Relaxed structures: Sn2GeSi

A uniaxial stress strained Sn2GeSi along [100]. Positive strain is tensile. Indices refer to the conventional cell of the ordered crystal (Pmm2). On the tetragonal axes of the simpler crystal in which Ge and Sn aren't told apart, [100] is of the type <100>. The atoms and the rest of the lattice relaxed, so that the only stress is the imposed one.

Sn2GeSi (Pmm2), -0.75% uniaxial strain along [100], relaxed in PBE (GPAW):
{"group": "Pmm2", "cell": {"a": 4.255, "b": 4.344, "c": 6.2}, "sites": [["Ge", "1b", 0, 0.5, 0.7297], ["Si", "1d", 0.5, 0.5, 0.5146], ["Sn", "1a", 0, 0, 0.981], ["Sn", "1c", 0.5, 0, 0.2748]]}

Sn2GeSi (Pmm2), -1.5% uniaxial strain along [100], relaxed in PBE (GPAW):
{"group": "Pmm2", "cell": {"a": 4.223, "b": 4.348, "c": 6.218}, "sites": [["Ge", "1b", 0, 0.5, 0.7301], ["Si", "1d", 0.5, 0.5, 0.5141], ["Sn", "1a", 0, 0, 0.9802], ["Sn", "1c", 0.5, 0, 0.2755]]}

Sn2GeSi (Pmm2), -2.25% uniaxial strain along [100], relaxed in PBE (GPAW):
{"group": "Pmm2", "cell": {"a": 4.19, "b": 4.352, "c": 6.237}, "sites": [["Ge", "1b", 0, 0.5, 0.7306], ["Si", "1d", 0.5, 0.5, 0.5136], ["Sn", "1a", 0, 0, 0.9794], ["Sn", "1c", 0.5, 0, 0.2763]]}

Sn2GeSi (Pmm2), -2.25% uniaxial strain along [100], other dimensions held, relaxed in PBE (GPAW):
{"group": "Pmm2", "cell": {"a": 4.19, "b": 4.342, "c": 6.182}, "sites": [["Ge", "1b", 0, 0.5, 0.7304], ["Si", "1d", 0.5, 0.5, 0.5138], ["Sn", "1a", 0, 0, 0.9795], ["Sn", "1c", 0.5, 0, 0.2762]]}
